Relaxed structures: SnGe5Si2

The amount of In in SnGe5Si2 was varied, by putting it in place of one Ge atom (site 2 of 3) in cells of 32, 16 and 8 atoms. In each cell the atoms and the lattice relaxed.

SnGe5Si2 (Cm), relaxed in PBE (GPAW):
{"group": "Cm", "cell": {"a": 8.206, "b": 8.201, "c": 7.078, "beta": 125.28}, "sites": [["Ge", "2a", 0.0139, 0.5, 0.9954], ["Ge", "4b", 0.0028, 0.2338, 0.5051], ["Ge", "4b", 0.3761, 0.2541, 0.7529], ["Si", "2a", 0.3777, 0.5, 0.2465], ["Si", "2a", 0.4811, 0.5, 0.9947], ["Sn", "2a", 0.3696, 0, 0.2474]]}

In substituting for Ge (site 2 of 3) in SnGe5Si2 (Cm), 5% In, relaxed in PBE (GPAW):
32
Lattice="8.2162 0 0.0227 -4.0922 8.2504 5.8013 -4.0922 -8.2504 5.8013" pbc="T T T"
Si 0.137 0 0.03
In 3.917 0 0.072
Ge 0.022 -2.032 1.447
Ge 0.022 2.032 1.447
Ge 2.067 -2.228 2.916
Ge -2.028 -1.961 2.906
Ge -2.028 1.961 2.906
Ge 2.067 2.228 2.916
Sn -1.989 -4.159 4.384
Si 2.024 -4.155 4.406
Si -2.073 0 4.367
Sn 2.107 0 4.368
Sn -1.989 4.159 4.384
Si 2.024 4.155 4.406
Si -3.957 0 5.83
Ge -0.117 0 5.826
Si 0.152 -4.141 5.863
Ge 3.999 -4.132 5.851
Si 0.152 4.141 5.863
Ge 3.999 4.132 5.851
Ge 0.009 -2.105 7.19
Ge -4.086 -2.03 7.231
Ge -4.086 2.03 7.231
Ge 0.009 2.105 7.19
Ge 0.041 -6.081 7.324
Ge 0.041 6.081 7.324
Ge 2.035 -1.945 8.647
Ge 2.035 1.945 8.647
Ge -2.015 -2.192 8.667
Ge -2.015 2.192 8.667
Si -6.266 0 10.055
Sn -1.95 0 10.139

In substituting for Ge (site 2 of 3) in SnGe5Si2 (Cm), 10% In, relaxed in PBE (GPAW):
16
Lattice="-0.0222 -4.1486 -5.8579 -0.0222 4.1486 -5.8579 8.2218 0 0.0318" pbc="T T T"
Si 0.085 0 -11.679
In 3.875 0 -11.652
Ge 6.156 -1.955 -8.777
Ge 6.156 1.955 -8.777
Sn 2.088 0 -7.298
Si 6.109 0 -7.274
Si 4.238 0 -5.773
Ge 8.079 0 -5.802
Ge -0.012 -2.12 -4.439
Ge -0.012 2.12 -4.439
Ge 4.117 -1.977 -4.342
Ge 4.117 1.977 -4.342
Ge 2.024 -1.944 -2.961
Ge 2.024 1.944 -2.961
Si 1.894 0 -1.532
Sn 6.26 0 -1.456

In substituting for Ge (site 2 of 3) in SnGe5Si2 (Cm), 20% In, relaxed in PBE (GPAW):
8
Lattice="4.1227 -4.2028 0.033 4.1227 4.2028 0.033 -4.0771 0 5.8934" pbc="T T T"
Si 0.145 0 0.075
In 3.937 0 0.086
Ge 4.161 -2.212 1.521
Ge 4.161 2.212 1.521
Ge 2.085 -2.221 2.953
Ge 2.085 2.221 2.953
Si -2.177 0 4.356
Sn 2.23 0 4.445
